Relaxed structures: Ta3W3Ti2

Hydrostatic pressure was applied to Ta3W3Ti2. The atoms and the lattice relaxed at each pressure.

Ta3W3Ti2 (Immm), relaxed in HSE12:
{"group": "Immm", "cell": {"a": 3.249, "b": 4.493, "c": 18.459}, "sites": [["Ta", "2a", 0, 0, 0], ["Ta", "4j", 0, 0.5, 0.1254], ["Ti", "4i", 0, 0, 0.2394], ["W", "2c", 0, 0, 0.5], ["W", "4j", 0, 0.5, 0.3747]]}

Ta3W3Ti2 (Immm), at 4 GPa, relaxed in r2SCAN:
{"group": "Immm", "cell": {"a": 3.215, "b": 4.508, "c": 18.257}, "sites": [["Ta", "2a", 0, 0, 0], ["Ta", "4j", 0, 0.5, 0.125], ["Ti", "4i", 0, 0, 0.2422], ["W", "2c", 0, 0, 0.5], ["W", "4j", 0, 0.5, 0.3744]]}

Ta3W3Ti2 (Immm), at 4 GPa, relaxed in PBEsol:
{"group": "Immm", "cell": {"a": 3.188, "b": 4.491, "c": 18.084}, "sites": [["Ta", "2a", 0, 0, 0], ["Ta", "4j", 0, 0.5, 0.1252], ["Ti", "4i", 0, 0, 0.2437], ["W", "2c", 0, 0, 0.5], ["W", "4j", 0, 0.5, 0.3739]]}

Ta3W3Ti2 (Immm), at 4 GPa, relaxed in HSE06:
{"group": "Immm", "cell": {"a": 3.224, "b": 4.483, "c": 18.312}, "sites": [["Ta", "2a", 0, 0, 0], ["Ta", "4j", 0, 0.5, 0.1255], ["Ti", "4i", 0, 0, 0.2401], ["W", "2c", 0, 0, 0.5], ["W", "4j", 0, 0.5, 0.3746]]}

Ta3W3Ti2 (Immm), at 8 GPa, relaxed in r2SCAN:
{"group": "Immm", "cell": {"a": 3.197, "b": 4.484, "c": 18.137}, "sites": [["Ta", "2a", 0, 0, 0], ["Ta", "4j", 0, 0.5, 0.1252], ["Ti", "4i", 0, 0, 0.2428], ["W", "2c", 0, 0, 0.5], ["W", "4j", 0, 0.5, 0.3741]]}

Ta3W3Ti2 (Immm), at 8 GPa, relaxed in PBEsol:
{"group": "Immm", "cell": {"a": 3.171, "b": 4.468, "c": 17.962}, "sites": [["Ta", "2a", 0, 0, 0], ["Ta", "4j", 0, 0.5, 0.1255], ["Ti", "4i", 0, 0, 0.2442], ["W", "2c", 0, 0, 0.5], ["W", "4j", 0, 0.5, 0.3735]]}

Ta3W3Ti2 (Immm), at 8 GPa, relaxed in HSE06:
{"group": "Immm", "cell": {"a": 3.206, "b": 4.462, "c": 18.189}, "sites": [["Ta", "2a", 0, 0, 0], ["Ta", "4j", 0, 0.5, 0.1257], ["Ti", "4i", 0, 0, 0.2406], ["W", "2c", 0, 0, 0.5], ["W", "4j", 0, 0.5, 0.3743]]}

Ta3W3Ti2 (Immm), at 12 GPa, relaxed in r2SCAN:
{"group": "Immm", "cell": {"a": 3.181, "b": 4.461, "c": 18.023}, "sites": [["Ta", "2a", 0, 0, 0], ["Ta", "4j", 0, 0.5, 0.1255], ["Ti", "4i", 0, 0, 0.2433], ["W", "2c", 0, 0, 0.5], ["W", "4j", 0, 0.5, 0.3738]]}

Ta3W3Ti2 (Immm), at 12 GPa, relaxed in PBEsol:
{"group": "Immm", "cell": {"a": 3.156, "b": 4.447, "c": 17.847}, "sites": [["Ta", "2a", 0, 0, 0], ["Ta", "4j", 0, 0.5, 0.1257], ["Ti", "4i", 0, 0, 0.2446], ["W", "2c", 0, 0, 0.5], ["W", "4j", 0, 0.5, 0.3732]]}

Ta3W3Ti2 (Immm), at 12 GPa, relaxed in HSE06:
{"group": "Immm", "cell": {"a": 3.189, "b": 4.443, "c": 18.07}, "sites": [["Ta", "2a", 0, 0, 0], ["Ta", "4j", 0, 0.5, 0.1259], ["Ti", "4i", 0, 0, 0.241], ["W", "2c", 0, 0, 0.5], ["W", "4j", 0, 0.5, 0.3741]]}

Ta3W3Ti2 (Immm), at 16 GPa, relaxed in r2SCAN:
{"group": "Immm", "cell": {"a": 3.165, "b": 4.441, "c": 17.916}, "sites": [["Ta", "2a", 0, 0, 0], ["Ta", "4j", 0, 0.5, 0.1257], ["Ti", "4i", 0, 0, 0.2437], ["W", "2c", 0, 0, 0.5], ["W", "4j", 0, 0.5, 0.3735]]}

Ta3W3Ti2 (Immm), at 16 GPa, relaxed in PBEsol:
{"group": "Immm", "cell": {"a": 3.141, "b": 4.428, "c": 17.739}, "sites": [["Ta", "2a", 0, 0, 0], ["Ta", "4j", 0, 0.5, 0.1259], ["Ti", "4i", 0, 0, 0.245], ["W", "2c", 0, 0, 0.5], ["W", "4j", 0, 0.5, 0.373]]}

Ta3W3Ti2 (Immm), at 16 GPa, relaxed in HSE06:
{"group": "Immm", "cell": {"a": 3.174, "b": 4.425, "c": 17.955}, "sites": [["Ta", "2a", 0, 0, 0], ["Ta", "4j", 0, 0.5, 0.1261], ["Ti", "4i", 0, 0, 0.2415], ["W", "2c", 0, 0, 0.5], ["W", "4j", 0, 0.5, 0.3738]]}

Ta3W3Ti2 (Immm), at 16 GPa, relaxed in HSE12:
{"group": "Immm", "cell": {"a": 3.177, "b": 4.413, "c": 18.009}, "sites": [["Ta", "2a", 0, 0, 0], ["Ta", "4j", 0, 0.5, 0.1262], ["Ti", "4i", 0, 0, 0.2409], ["W", "2c", 0, 0, 0.5], ["W", "4j", 0, 0.5, 0.3739]]}
